Relaxed structures: Ca2MgZn4Ge3

In Ca2MgZn4Ge3, one Mg atom in 4 was replaced by Ag or In. All runs used one cell of 40 atoms, in which the atoms and the lattice relaxed.

Ca2MgZn4Ge3 (P-4m2), relaxed in PBEsol:
{"group": "P-4m2", "cell": {"a": 4.139, "c": 11.05}, "sites": [["Ca", "2g", 0, 0.5, 0.7369], ["Ge", "1b", 0.5, 0.5, 0], ["Ge", "2g", 0, 0.5, 0.3646], ["Mg", "1a", 0, 0, 0], ["Zn", "1c", 0.5, 0.5, 0.5], ["Zn", "1d", 0, 0, 0.5], ["Zn", "2g", 0, 0.5, 0.1452]]}

Ca2MgZn4Ge3 (P-4m2), relaxed in HISS:
{"group": "P-4m2", "cell": {"a": 4.185, "c": 11.141}, "sites": [["Ca", "2g", 0, 0.5, 0.7368], ["Ge", "1b", 0.5, 0.5, 0], ["Ge", "2g", 0, 0.5, 0.365], ["Mg", "1a", 0, 0, 0], ["Zn", "1c", 0.5, 0.5, 0.5], ["Zn", "1d", 0, 0, 0.5], ["Zn", "2g", 0, 0.5, 0.1449]]}

Ca2MgZn4Ge3 (P-4m2), relaxed in HSE06:
{"group": "P-4m2", "cell": {"a": 4.198, "c": 11.202}, "sites": [["Ca", "2g", 0, 0.5, 0.7373], ["Ge", "1b", 0.5, 0.5, 0], ["Ge", "2g", 0, 0.5, 0.3646], ["Mg", "1a", 0, 0, 0], ["Zn", "1c", 0.5, 0.5, 0.5], ["Zn", "1d", 0, 0, 0.5], ["Zn", "2g", 0, 0.5, 0.1447]]}

Ag substituting for Mg in Ca2MgZn4Ge3 (P-4m2), 1 in 4, relaxed in r2SCAN:
{"group": "I-4m2", "cell": {"a": 8.342, "c": 22.076}, "sites": [["Ag", "2a", 0, 0, 0], ["Ca", "8i", 0, 0.2497, 0.8702], ["Ca", "8i", 0, 0.2504, 0.3692], ["Ge", "8g", 0.2484, 0.2484, 0.5], ["Ge", "8i", 0, 0.2498, 0.1818], ["Ge", "8i", 0, 0.2499, 0.6825], ["Mg", "2b", 0, 0, 0.5], ["Mg", "4f", 0, 0.5, 0.0002], ["Zn", "2c", 0, 0.5, 0.25], ["Zn", "2d", 0, 0.5, 0.75], ["Zn", "4e", 0, 0, 0.2498], ["Zn", "8h", 0.2498, 0.2502, 0.25], ["Zn", "8i", 0, 0.2452, 0.0709], ["Zn", "8i", 0, 0.2503, 0.5724]]}

Ag substituting for Mg in Ca2MgZn4Ge3 (P-4m2), 1 in 4, relaxed in PBEsol:
{"group": "I-4m2", "cell": {"a": 8.277, "c": 22.005}, "sites": [["Ag", "2a", 0, 0, 0], ["Ca", "8i", 0, 0.2494, 0.87], ["Ca", "8i", 0, 0.2503, 0.3689], ["Ge", "8g", 0.2495, 0.2495, 0.5], ["Ge", "8i", 0, 0.2498, 0.1818], ["Ge", "8i", 0, 0.2501, 0.6822], ["Mg", "2b", 0, 0, 0.5], ["Mg", "4f", 0, 0.5, 0.0007], ["Zn", "2c", 0, 0.5, 0.25], ["Zn", "2d", 0, 0.5, 0.75], ["Zn", "4e", 0, 0, 0.2499], ["Zn", "8h", 0.25, 0.25, 0.25], ["Zn", "8i", 0, 0.2442, 0.0714], ["Zn", "8i", 0, 0.2507, 0.5724]]}

Ag substituting for Mg in Ca2MgZn4Ge3 (P-4m2), 1 in 4, relaxed in HISS:
{"group": "I-4m2", "cell": {"a": 8.379, "c": 22.18}, "sites": [["Ag", "2a", 0, 0, 0], ["Ca", "8i", 0, 0.2499, 0.8701], ["Ca", "8i", 0, 0.2503, 0.3691], ["Ge", "8g", 0.2484, 0.2484, 0.5], ["Ge", "8i", 0, 0.2498, 0.6826], ["Ge", "8i", 0, 0.25, 0.1818], ["Mg", "2b", 0, 0, 0.5], ["Mg", "4f", 0, 0.5, 0.5], ["Zn", "2c", 0, 0.5, 0.25], ["Zn", "2d", 0, 0.5, 0.75], ["Zn", "4e", 0, 0, 0.2497], ["Zn", "8h", 0.2498, 0.2502, 0.25], ["Zn", "8i", 0, 0.2455, 0.071], ["Zn", "8i", 0, 0.2504, 0.5725]]}

Ag substituting for Mg in Ca2MgZn4Ge3 (P-4m2), 1 in 4, relaxed in HSE06:
{"group": "I-4m2", "cell": {"a": 8.401, "c": 22.308}, "sites": [["Ag", "2a", 0, 0, 0], ["Ca", "8i", 0, 0.2498, 0.8702], ["Ca", "8i", 0, 0.2504, 0.3692], ["Ge", "8g", 0.2486, 0.2486, 0.5], ["Ge", "8i", 0, 0.2498, 0.6823], ["Ge", "8i", 0, 0.2499, 0.1817], ["Mg", "2b", 0, 0, 0.5], ["Mg", "4f", 0, 0.5, 0.0002], ["Zn", "2c", 0, 0.5, 0.25], ["Zn", "2d", 0, 0.5, 0.75], ["Zn", "4e", 0, 0, 0.2497], ["Zn", "8h", 0.2498, 0.2502, 0.25], ["Zn", "8i", 0, 0.245, 0.071], ["Zn", "8i", 0, 0.2505, 0.5724]]}

In substituting for Mg in Ca2MgZn4Ge3 (P-4m2), 1 in 4, relaxed in r2SCAN:
{"group": "I-4m2", "cell": {"a": 8.377, "c": 22.13}, "sites": [["Ca", "8i", 0, 0.2496, 0.3684], ["Ca", "8i", 0, 0.2497, 0.8685], ["Ge", "8g", 0.2432, 0.2432, 0.5], ["Ge", "8i", 0, 0.2497, 0.1824], ["Ge", "8i", 0, 0.2498, 0.6832], ["In", "2a", 0, 0, 0], ["Mg", "2b", 0, 0, 0.5], ["Mg", "4f", 0, 0.5, 0.5018], ["Zn", "2c", 0, 0.5, 0.25], ["Zn", "2d", 0, 0.5, 0.75], ["Zn", "4e", 0, 0, 0.2496], ["Zn", "8h", 0.2496, 0.2504, 0.25], ["Zn", "8i", 0, 0.2492, 0.5735], ["Zn", "8i", 0, 0.2551, 0.0719]]}

In substituting for Mg in Ca2MgZn4Ge3 (P-4m2), 1 in 4, relaxed in PBEsol:
{"group": "I-4m2", "cell": {"a": 8.318, "c": 22.046}, "sites": [["Ca", "8i", 0, 0.2495, 0.8685], ["Ca", "8i", 0, 0.2497, 0.3683], ["Ge", "8g", 0.2437, 0.2437, 0.5], ["Ge", "8i", 0, 0.2496, 0.1823], ["Ge", "8i", 0, 0.2499, 0.6831], ["In", "2a", 0, 0, 0], ["Mg", "2b", 0, 0, 0.5], ["Mg", "4f", 0, 0.5, 0.502], ["Zn", "2c", 0, 0.5, 0.25], ["Zn", "2d", 0, 0.5, 0.75], ["Zn", "4e", 0, 0, 0.2497], ["Zn", "8h", 0.2496, 0.2504, 0.25], ["Zn", "8i", 0, 0.249, 0.5737], ["Zn", "8i", 0, 0.2556, 0.0721]]}

In substituting for Mg in Ca2MgZn4Ge3 (P-4m2), 1 in 4, relaxed in HISS:
{"group": "I-4m2", "cell": {"a": 8.403, "c": 22.262}, "sites": [["Ca", "8i", 0, 0.2494, 0.3683], ["Ca", "8i", 0, 0.2497, 0.8684], ["Ge", "8g", 0.2439, 0.2439, 0.5], ["Ge", "8i", 0, 0.2498, 0.1824], ["Ge", "8i", 0, 0.2498, 0.6831], ["In", "2a", 0, 0, 0], ["Mg", "2b", 0, 0, 0.5], ["Mg", "4f", 0, 0.5, 0.5017], ["Zn", "2c", 0, 0.5, 0.25], ["Zn", "2d", 0, 0.5, 0.75], ["Zn", "4e", 0, 0, 0.2497], ["Zn", "8h", 0.2498, 0.2502, 0.25], ["Zn", "8i", 0, 0.2494, 0.5736], ["Zn", "8i", 0, 0.254, 0.0722]]}

In substituting for Mg in Ca2MgZn4Ge3 (P-4m2), 1 in 4, relaxed in HSE06:
{"group": "I-4m2", "cell": {"a": 8.438, "c": 22.366}, "sites": [["Ca", "8i", 0, 0.2495, 0.3684], ["Ca", "8i", 0, 0.2495, 0.8686], ["Ge", "8g", 0.2438, 0.2438, 0.5], ["Ge", "8i", 0, 0.2497, 0.1822], ["Ge", "8i", 0, 0.2499, 0.683], ["In", "2a", 0, 0, 0], ["Mg", "2b", 0, 0, 0.5], ["Mg", "4f", 0, 0.5, 0.5018], ["Zn", "2c", 0, 0.5, 0.25], ["Zn", "2d", 0, 0.5, 0.75], ["Zn", "4e", 0, 0, 0.2497], ["Zn", "8h", 0.2498, 0.2502, 0.25], ["Zn", "8i", 0, 0.2493, 0.5735], ["Zn", "8i", 0, 0.2551, 0.0721]]}
